Magnetic moments of Mg2ErMn6Ni3 (P-1)

The starting structure is that of CaMg2Ni9 (R-3m), with Ca replaced by Er, and the Ni on one of its sites replaced by Mn.

Method
VASP relaxed the atoms and the lattice in PBE, with PBE PAW potentials (Mg, Mn_pv, Ni_pv, Er_3), a 520 eV cutoff, Gaussian smearing of 0.1 eV and 6×4×3 k-points along the computed cell's own vectors. The spins are collinear and spin–orbit coupling is left out, so no moment has an orbital part. An atom's moment is the part within a sphere round it, so the atoms' moments needn't add up to the cell's. In a test, such moments on V to Ni lay typically 0.2 to 0.4 μB from measured ordered moments. In a test, a search of spin orders like the one below ended with antiparallel spins for three in four known antiferromagnets, and with parallel ones for seven in eight ferromagnets.

Computing times, on virtual CPUs of a shared Intel Xeon server
Method | k-points | Work | Runs | Total CPU time
PBE (VASP) | 6×4×3 | 1 cell of 24 atoms, relaxed | 18 | 61 h
A total includes any relaxation, mostly from another method's geometry, and further runs for band edges, spin states, other properties or references, whose cells and meshes can differ.

The relaxed crystal lies within 0.1 Å of the higher symmetry C2/m. In a test of crystals so near a higher symmetry, about one in twenty had stopped over 1 meV per atom short of its minimum. The 4f electrons of Er are frozen in the core, as in Er³⁺, so no computed moment includes theirs. By Hund's rules the free ion has 9 μB, from spin and orbit together, and a crystal's field can lower that. The PBE formation energy is against the pure elements, each relaxed by the same method, and has no fitted corrections. In a test on known compounds, such values lay typically 0.05 eV per atom from measured enthalpies, and over 0.18 in one case of ten. It doesn't show whether the crystal is stable against other compounds.

Results
Property | Method and value
Net spin moment of the 24-atom cell, without the 4f electrons of Er | PBE gives 0.02 μB
Formation energy | PBE gives −0.025 eV/atom
Volume | PBE gives 14.54 Å³ per atom

In PBE the state given has antiparallel spins that cancel, and no gap or one of under 0.1 eV. Its spins started with sizes of 4 μB on Mn and 1.5 μB on Ni. The cell was doubled to hold this order. The crystal was first relaxed from a start with parallel spins, and two other patterns of signs were then tried at that geometry. The lower lay 37 meV per atom of Mn or Ni below the first state, so it was relaxed in its turn and is the one given. The first had no atom with a moment of 0.1 μB or more, with a net moment of 0.04 μB for this cell. An order that wasn't tried may lie lower. The relaxation kept the symmetry of the atoms and their starting spins. Any distortions of under 0.02 Å were then averaged out. The crystal started in the space group R-3m and ended in P-1. That change may belong to this one state at 0 K, and need not be seen in a sample.

Structure
The crystal is triclinic (P-1). Its 24-atom cell in fractional coordinates:
a, b, c = 4.886, 8.681, 8.721 Å; α, β, γ = 70.64°, 89.29°, 89.25°
Mg 0.0107 0.8551 0.4339
Mg 0.9893 0.1449 0.5661
Mg 0.5107 0.3551 0.4339
Mg 0.4893 0.6449 0.5661
Mn 0.765 0.8273 0.7448
Mn 0.4758 0.0827 0.7505
Mn 0.2545 0.8408 0.7536
Mn 0.7455 0.1592 0.2464
Mn 0.235 0.1727 0.2552
Mn 0.5242 0.9173 0.2495
Mn 0.265 0.3273 0.7448
Mn 0.9758 0.5827 0.7505
Mn 0.7545 0.3408 0.7536
Mn 0.2455 0.6592 0.2464
Mn 0.735 0.6727 0.2552
Mn 0.0242 0.4173 0.2495
Ni 0.5 0 0.5
Ni 0.4925 0.1707 0.0011
Ni 0.5075 0.8293 0.9989
Ni 0 0.5 0.5
Ni 0.9925 0.6707 0.0011
Ni 0.0075 0.3293 0.9989
Er 0 0 0
Er 0.5 0.5 0

Spin moments in μB, without the 4f electrons of Er, in the same order of atoms:
PBE: 0.01 0.01 −0.01 −0.01 −2.56 −2.71 2.75 2.75 −2.56 −2.71 2.56 2.72 −2.75 −2.75 2.56 2.72 −0.12 −0.08 −0.08 0.12 0.08 0.08 0.05 −0.05